Relaxed structures: TaWGeSi3

In TaWGeSi3, every Ta atom was replaced by V, Zr or Nb. Each began in the structure of TaWGeSi3, and the atoms and the lattice relaxed within its symmetry.

TaWGeSi3 (Amm2), relaxed in PW91 (VASP):
{"group": "Amm2", "cell": {"a": 4.661, "b": 4.665, "c": 8.128}, "sites": [["Ge", "2b", 0.5, 0, 0.1674], ["Si", "2a", 0, 0, 0.3375], ["Si", "2a", 0, 0, 0.6644], ["Si", "2b", 0.5, 0, 0.8344], ["Ta", "2b", 0.5, 0, 0.5003], ["W", "2a", 0, 0, 0.996]]}

TaWGeSi3 (Amm2), relaxed in PBE (CP2K):
{"group": "Amm2", "cell": {"a": 4.646, "b": 4.648, "c": 8.106}, "sites": [["Ge", "2b", 0.5, 0, 0.1675], ["Si", "2a", 0, 0, 0.3376], ["Si", "2a", 0, 0, 0.6644], ["Si", "2b", 0.5, 0, 0.8343], ["Ta", "2b", 0.5, 0, 0.5002], ["W", "2a", 0, 0, 0.996]]}

VWGeSi3 (Amm2), relaxed in PBE (CP2K):
{"group": "Amm2", "cell": {"a": 4.56, "b": 4.558, "c": 7.931}, "sites": [["Ge", "2b", 0.5, 0, 0.8317], ["Si", "2a", 0, 0, 0.3381], ["Si", "2a", 0, 0, 0.6599], ["Si", "2b", 0.5, 0, 0.1668], ["V", "2b", 0.5, 0, 0.4997], ["W", "2a", 0, 0, 0.0038]]}

ZrWGeSi3 (Amm2), relaxed in PBE (CP2K):
{"group": "Amm2", "cell": {"a": 4.719, "b": 4.719, "c": 8.355}, "sites": [["Ge", "2b", 0.5, 0, 0.8306], ["Si", "2a", 0, 0, 0.3323], ["Si", "2a", 0, 0, 0.6654], ["Si", "2b", 0.5, 0, 0.1675], ["W", "2a", 0, 0, 0.0043], ["Zr", "2b", 0.5, 0, 0.4998]]}

NbWGeSi3 (Amm2), relaxed in PW91 (VASP):
{"group": "Amm2", "cell": {"a": 4.665, "b": 4.661, "c": 8.147}, "sites": [["Ge", "2b", 0.5, 0, 0.8327], ["Nb", "2b", 0.5, 0, 0.4998], ["Si", "2a", 0, 0, 0.3355], ["Si", "2a", 0, 0, 0.6626], ["Si", "2b", 0.5, 0, 0.1654], ["W", "2a", 0, 0, 0.004]]}

NbWGeSi3 (Amm2), relaxed in r2SCAN (GPAW):
{"group": "Amm2", "cell": {"a": 4.631, "b": 4.628, "c": 8.074}, "sites": [["Ge", "2b", 0.5, 0, 0.8326], ["Nb", "2b", 0.5, 0, 0.4998], ["Si", "2a", 0, 0, 0.3353], ["Si", "2a", 0, 0, 0.6629], ["Si", "2b", 0.5, 0, 0.166], ["W", "2a", 0, 0, 0.0034]]}

NbWGeSi3 (Amm2), relaxed in PBE (CP2K):
{"group": "Amm2", "cell": {"a": 4.653, "b": 4.649, "c": 8.134}, "sites": [["Ge", "2b", 0.5, 0, 0.8326], ["Nb", "2b", 0.5, 0, 0.4999], ["Si", "2a", 0, 0, 0.3355], ["Si", "2a", 0, 0, 0.6625], ["Si", "2b", 0.5, 0, 0.1654], ["W", "2a", 0, 0, 0.0041]]}

ZrWGeSi3 (Amm2), held on the lattice of TaWGeSi3, relaxed in PBEsol (GPAW):
{"group": "Amm2", "cell": {"a": 4.611, "b": 4.612, "c": 8.062}, "sites": [["Ge", "2b", 0.5, 0, 0.1691], ["Si", "2a", 0, 0, 0.3327], ["Si", "2a", 0, 0, 0.6688], ["Si", "2b", 0.5, 0, 0.8318], ["W", "2a", 0, 0, 0.9973], ["Zr", "2b", 0.5, 0, 0.5004]]}

ZrWGeSi3 (Amm2), held on the lattice of TaWGeSi3, relaxed in PBE (CP2K):
{"group": "Amm2", "cell": {"a": 4.646, "b": 4.648, "c": 8.106}, "sites": [["Ge", "2b", 0.5, 0, 0.169], ["Si", "2a", 0, 0, 0.3331], ["Si", "2a", 0, 0, 0.6686], ["Si", "2b", 0.5, 0, 0.8324], ["W", "2a", 0, 0, 0.9967], ["Zr", "2b", 0.5, 0, 0.5003]]}
